Relaxed structures: Zr2Ta3C5

The amount of Pb in Zr2Ta3C5 was varied, by putting it in place of one Ta atom (site 1 of 2) in cells of 30 and 20 atoms. In each cell the atoms and the lattice relaxed.

Pb substituting for Ta (site 1 of 2) in Zr2Ta3C5 (C2/m), 11.1% Pb, relaxed in PBEsol (VASP):
30
Lattice="-4.8505 5.337 -0.0044 4.8505 5.337 -0.0044 0 -3.8973 -6.8886" pbc="T T T"
C 0 6.733 -6.722
Zr -3.211 2.925 -6.159
Zr 0 2.936 -6.235
Zr 3.211 2.925 -6.159
C -1.611 4.407 -5.452
C 1.611 4.407 -5.452
C 0 -0.928 -5.443
Ta -1.636 0.492 -4.845
Ta 1.636 0.492 -4.845
Ta 0 5.818 -4.767
C 0 1.938 -4.172
C -3.229 1.923 -4.091
C 3.229 1.923 -4.091
Ta -1.601 3.368 -3.473
Ta 1.601 3.368 -3.473
Ta 0 8.676 -3.473
C -3.164 4.795 -2.868
C 3.164 4.795 -2.868
C 0 4.822 -2.8
Ta -1.565 6.282 -2.086
Ta 1.565 6.282 -2.086
Pb 0 0.942 -1.987
C 0 7.734 -1.467
C -1.726 2.439 -1.438
C 1.726 2.439 -1.438
Zr -3.251 3.896 -0.701
Zr 0 3.868 -0.711
Zr 3.251 3.896 -0.701
C -1.612 5.341 -0.011
C 1.612 5.341 -0.011

Pb substituting for Ta (site 1 of 2) in Zr2Ta3C5 (C2/m), 16.7% Pb, relaxed in PBEsol (VASP):
20
Lattice="1.6314 5.3569 -0.0016 6.513 0.0039 -0.0043 -1.6228 1.4389 -6.9154" pbc="T T T"
C 6.509 6.739 -6.76
Zr 3.246 2.924 -6.188
Zr 0.021 2.956 -6.221
C 1.634 4.426 -5.469
C 4.891 4.409 -5.483
Ta 3.293 5.843 -4.854
Ta 6.499 5.81 -4.801
C 0.016 1.951 -4.162
C 3.253 1.922 -4.125
Ta 4.859 3.348 -3.506
Ta 1.67 3.367 -3.502
C 3.339 4.806 -2.883
C 6.431 4.788 -2.872
Ta 3.257 0.985 -2.091
Pb 0.002 0.943 -1.996
C 1.738 2.47 -1.453
C 4.781 2.453 -1.446
Zr 3.267 3.948 -0.681
Zr 6.5 3.892 -0.715
C 3.265 0.017 -0.008
